Relaxed structures: Li4AsH

A uniaxial stress strained Li4AsH along [001]. Positive strain is tensile. The atoms and the rest of the lattice relaxed, so that the only stress is the imposed one.

Li4AsH (I41/a), relaxed in AM05 (VASP):
{"group": "I4_1/a", "origin": 2, "cell": {"a": 5.361, "c": 12.523}, "sites": [["As", "4a", 0, 0.25, 0.125], ["H", "4b", 0, 0.25, 0.625], ["Li", "16f", 0.1252, 0.0242, 0.2989]]}

Li4AsH (I41/a), relaxed in r2SCAN+D3(BJ)-ATM (our DFT code):
{"group": "I4_1/a", "origin": 2, "cell": {"a": 5.319, "c": 12.479}, "sites": [["As", "4a", 0, 0.25, 0.125], ["H", "4b", 0, 0.25, 0.625], ["Li", "16f", 0.124, 0.0253, 0.2994]]}

Li4AsH (I41/a), relaxed in revPBE (SIESTA):
{"group": "I4_1/a", "origin": 2, "cell": {"a": 5.442, "c": 12.784}, "sites": [["As", "4a", 0, 0.25, 0.125], ["H", "4b", 0, 0.25, 0.625], ["Li", "16f", 0.1222, 0.0224, 0.2999]]}

Li4AsH (I41/a), -0.75% uniaxial strain along [001], relaxed in PBEsol (our DFT code):
{"group": "I4_1/a", "origin": 2, "cell": {"a": 5.347, "c": 12.394}, "sites": [["As", "4a", 0, 0.25, 0.125], ["H", "4b", 0, 0.25, 0.625], ["Li", "16f", 0.1253, 0.0238, 0.2991]]}

Li4AsH (I41/a), -0.75% uniaxial strain along [001], relaxed in AM05 (VASP):
{"group": "I4_1/a", "origin": 2, "cell": {"a": 5.373, "c": 12.428}, "sites": [["As", "4a", 0, 0.25, 0.125], ["H", "4b", 0, 0.25, 0.625], ["Li", "16f", 0.1261, 0.0243, 0.2991]]}

Li4AsH (I41/a), -0.75% uniaxial strain along [001], relaxed in r2SCAN+D3(BJ)-ATM (our DFT code):
{"group": "I4_1/a", "origin": 2, "cell": {"a": 5.331, "c": 12.384}, "sites": [["As", "4a", 0, 0.25, 0.125], ["H", "4b", 0, 0.25, 0.625], ["Li", "16f", 0.125, 0.0254, 0.2995]]}

Li4AsH (I41/a), -0.75% uniaxial strain along [001], relaxed in revPBE (SIESTA):
{"group": "I4_1/a", "origin": 2, "cell": {"a": 5.454, "c": 12.688}, "sites": [["As", "4a", 0, 0.25, 0.125], ["H", "4b", 0, 0.25, 0.625], ["Li", "16f", 0.1232, 0.0225, 0.3001]]}

Li4AsH (I41/a), -1.5% uniaxial strain along [001], relaxed in PBEsol (our DFT code):
{"group": "I4_1/a", "origin": 2, "cell": {"a": 5.359, "c": 12.3}, "sites": [["As", "4a", 0, 0.25, 0.125], ["H", "4b", 0, 0.25, 0.625], ["Li", "16f", 0.1263, 0.0239, 0.2992]]}

Li4AsH (I41/a), -1.5% uniaxial strain along [001], relaxed in AM05 (VASP):
{"group": "I4_1/a", "origin": 2, "cell": {"a": 5.385, "c": 12.334}, "sites": [["As", "4a", 0, 0.25, 0.125], ["H", "4b", 0, 0.25, 0.625], ["Li", "16f", 0.127, 0.0244, 0.2992]]}

Li4AsH (I41/a), -1.5% uniaxial strain along [001], relaxed in r2SCAN+D3(BJ)-ATM (our DFT code):
{"group": "I4_1/a", "origin": 2, "cell": {"a": 5.344, "c": 12.291}, "sites": [["As", "4a", 0, 0.25, 0.125], ["H", "4b", 0, 0.25, 0.625], ["Li", "16f", 0.1259, 0.0254, 0.2996]]}

Li4AsH (I41/a), -1.5% uniaxial strain along [001], relaxed in revPBE (SIESTA):
{"group": "I4_1/a", "origin": 2, "cell": {"a": 5.465, "c": 12.592}, "sites": [["As", "4a", 0, 0.25, 0.125], ["H", "4b", 0, 0.25, 0.625], ["Li", "16f", 0.124, 0.0226, 0.3002]]}

Li4AsH (I41/a), -2.25% uniaxial strain along [001], relaxed in PBEsol (our DFT code):
{"group": "I4_1/a", "origin": 2, "cell": {"a": 5.372, "c": 12.206}, "sites": [["As", "4a", 0, 0.25, 0.125], ["H", "4b", 0, 0.25, 0.625], ["Li", "16f", 0.1272, 0.024, 0.2994]]}

Li4AsH (I41/a), -2.25% uniaxial strain along [001], relaxed in AM05 (VASP):
{"group": "I4_1/a", "origin": 2, "cell": {"a": 5.398, "c": 12.24}, "sites": [["As", "4a", 0, 0.25, 0.125], ["H", "4b", 0, 0.25, 0.625], ["Li", "16f", 0.128, 0.0245, 0.2994]]}

Li4AsH (I41/a), -2.25% uniaxial strain along [001], relaxed in r2SCAN+D3(BJ)-ATM (our DFT code):
{"group": "I4_1/a", "origin": 2, "cell": {"a": 5.356, "c": 12.197}, "sites": [["As", "4a", 0, 0.25, 0.125], ["H", "4b", 0, 0.25, 0.625], ["Li", "16f", 0.1269, 0.0255, 0.2997]]}

Li4AsH (I41/a), -2.25% uniaxial strain along [001], relaxed in revPBE (SIESTA):
{"group": "I4_1/a", "origin": 2, "cell": {"a": 5.477, "c": 12.496}, "sites": [["As", "4a", 0, 0.25, 0.125], ["H", "4b", 0, 0.25, 0.625], ["Li", "16f", 0.1248, 0.0227, 0.3002]]}

Li4AsH (I41/a), -2.25% uniaxial strain along [001], other dimensions held, relaxed in PBEsol (our DFT code):
{"group": "I4_1/a", "origin": 2, "cell": {"a": 5.335, "c": 12.206}, "sites": [["As", "4a", 0, 0.25, 0.125], ["H", "4b", 0, 0.25, 0.625], ["Li", "16f", 0.1258, 0.0235, 0.2994]]}

Li4AsH (I41/a), -2.25% uniaxial strain along [001], other dimensions held, relaxed in AM05 (VASP):
{"group": "I4_1/a", "origin": 2, "cell": {"a": 5.361, "c": 12.24}, "sites": [["As", "4a", 0, 0.25, 0.125], ["H", "4b", 0, 0.25, 0.625], ["Li", "16f", 0.1266, 0.0239, 0.2993]]}

Li4AsH (I41/a), -2.25% uniaxial strain along [001], other dimensions held, relaxed in r2SCAN+D3(BJ)-ATM (our DFT code):
{"group": "I4_1/a", "origin": 2, "cell": {"a": 5.319, "c": 12.197}, "sites": [["As", "4a", 0, 0.25, 0.125], ["H", "4b", 0, 0.25, 0.625], ["Li", "16f", 0.1254, 0.0251, 0.2998]]}

Li4AsH (I41/a), -2.25% uniaxial strain along [001], other dimensions held, relaxed in revPBE (SIESTA):
{"group": "I4_1/a", "origin": 2, "cell": {"a": 5.442, "c": 12.496}, "sites": [["As", "4a", 0, 0.25, 0.125], ["H", "4b", 0, 0.25, 0.625], ["Li", "16f", 0.1236, 0.0221, 0.3001]]}
